Relaxed structures: InGa4

In InGa4, every In atom was replaced by Al, Zn or Pb. Each began in the structure of InGa4, and the atoms and the lattice relaxed within its symmetry.

InGa4 (P4/nbm), relaxed in PBEsol (Quantum ESPRESSO) (doubtful):
{"group": "P4/nbm", "origin": 2, "cell": {"a": 5.638, "c": 6.324}, "sites": [["Ga", "8m", 0.0784, 0.5784, 0.684], ["In", "2a", 0.25, 0.25, 0]]}

AlGa4 (P4/nbm), held on the lattice of InGa4, relaxed in PBEsol (Quantum ESPRESSO) (doubtful):
{"group": "P4/nbm", "origin": 2, "cell": {"a": 5.641, "c": 6.32}, "sites": [["Al", "2a", 0.25, 0.25, 0], ["Ga", "8m", 0.0605, 0.5605, 0.7016]]}
